Relaxed structures: V5Cr

In V5Cr, every V atom was replaced by Zr, Hf or W. Each began in the structure of V5Cr, and the atoms and the lattice relaxed within its symmetry.

V5Cr (P4/mmm), relaxed in HSE06:
{"group": "P4/mmm", "cell": {"a": 2.921, "c": 8.905}, "sites": [["Cr", "1d", 0.5, 0.5, 0.5], ["V", "1a", 0, 0, 0], ["V", "2g", 0, 0, 0.3438], ["V", "2h", 0.5, 0.5, 0.1644]]}

V5Cr (P4/mmm), relaxed in HISS:
{"group": "P4/mmm", "cell": {"a": 2.901, "c": 8.944}, "sites": [["Cr", "1d", 0.5, 0.5, 0.5], ["V", "1a", 0, 0, 0], ["V", "2g", 0, 0, 0.3454], ["V", "2h", 0.5, 0.5, 0.1637]]}

Zr5Cr (P4/mmm), spin-polarized, relaxed in PBEsol:
{"group": "P4/mmm", "cell": {"a": 3.224, "c": 11.683}, "sites": [["Cr", "1d", 0.5, 0.5, 0.5], ["Zr", "1a", 0, 0, 0], ["Zr", "2g", 0, 0, 0.3663], ["Zr", "2h", 0.5, 0.5, 0.1836]]}

Zr5Cr (P4/mmm), spin-polarized, relaxed in r2SCAN+rVV10:
{"group": "P4/mmm", "cell": {"a": 3.235, "c": 12.283}, "sites": [["Cr", "1d", 0.5, 0.5, 0.5], ["Zr", "1a", 0, 0, 0], ["Zr", "2g", 0, 0, 0.3586], ["Zr", "2h", 0.5, 0.5, 0.1809]]}

Hf5Cr (P4/mmm), spin-polarized, relaxed in PBEsol:
{"group": "P4/mmm", "cell": {"a": 3.189, "c": 11.603}, "sites": [["Cr", "1d", 0.5, 0.5, 0.5], ["Hf", "1a", 0, 0, 0], ["Hf", "2g", 0, 0, 0.3669], ["Hf", "2h", 0.5, 0.5, 0.1837]]}

Hf5Cr (P4/mmm), spin-polarized, relaxed in r2SCAN+rVV10:
{"group": "P4/mmm", "cell": {"a": 3.189, "c": 12.114}, "sites": [["Cr", "1d", 0.5, 0.5, 0.5], ["Hf", "1a", 0, 0, 0], ["Hf", "2g", 0, 0, 0.3587], ["Hf", "2h", 0.5, 0.5, 0.1813]]}

W5Cr (P4/mmm), relaxed in PBEsol:
{"group": "P4/mmm", "cell": {"a": 3.107, "c": 9.321}, "sites": [["Cr", "1d", 0.5, 0.5, 0.5], ["W", "1a", 0, 0, 0], ["W", "2g", 0, 0, 0.3419], ["W", "2h", 0.5, 0.5, 0.1714]]}

W5Cr (P4/mmm), relaxed in r2SCAN+rVV10:
{"group": "P4/mmm", "cell": {"a": 3.114, "c": 9.343}, "sites": [["Cr", "1d", 0.5, 0.5, 0.5], ["W", "1a", 0, 0, 0], ["W", "2g", 0, 0, 0.3418], ["W", "2h", 0.5, 0.5, 0.1712]]}

W5Cr (P4/mmm), relaxed in HSE06:
{"group": "P4/mmm", "cell": {"a": 3.115, "c": 9.349}, "sites": [["Cr", "1d", 0.5, 0.5, 0.5], ["W", "1a", 0, 0, 0], ["W", "2g", 0, 0, 0.3427], ["W", "2h", 0.5, 0.5, 0.1707]]}

W5Cr (P4/mmm), relaxed in HISS:
{"group": "P4/mmm", "cell": {"a": 3.109, "c": 9.334}, "sites": [["Cr", "1d", 0.5, 0.5, 0.5], ["W", "1a", 0, 0, 0], ["W", "2g", 0, 0, 0.3429], ["W", "2h", 0.5, 0.5, 0.1706]]}

W5Cr (P4/mmm), held on the lattice of V5Cr, relaxed in r2SCAN:
{"group": "P4/mmm", "cell": {"a": 2.944, "c": 8.923}, "sites": [["Cr", "1d", 0.5, 0.5, 0.5], ["W", "1a", 0, 0, 0], ["W", "2g", 0, 0, 0.344], ["W", "2h", 0.5, 0.5, 0.1717]]}

W5Cr (P4/mmm), held on the lattice of V5Cr, relaxed in PBEsol:
{"group": "P4/mmm", "cell": {"a": 2.924, "c": 8.84}, "sites": [["Cr", "1d", 0.5, 0.5, 0.5], ["W", "1a", 0, 0, 0], ["W", "2g", 0, 0, 0.3443], ["W", "2h", 0.5, 0.5, 0.172]]}

W5Cr (P4/mmm), held on the lattice of V5Cr, relaxed in r2SCAN+rVV10:
{"group": "P4/mmm", "cell": {"a": 2.937, "c": 8.9}, "sites": [["Cr", "1d", 0.5, 0.5, 0.5], ["W", "1a", 0, 0, 0], ["W", "2g", 0, 0, 0.344], ["W", "2h", 0.5, 0.5, 0.1717]]}
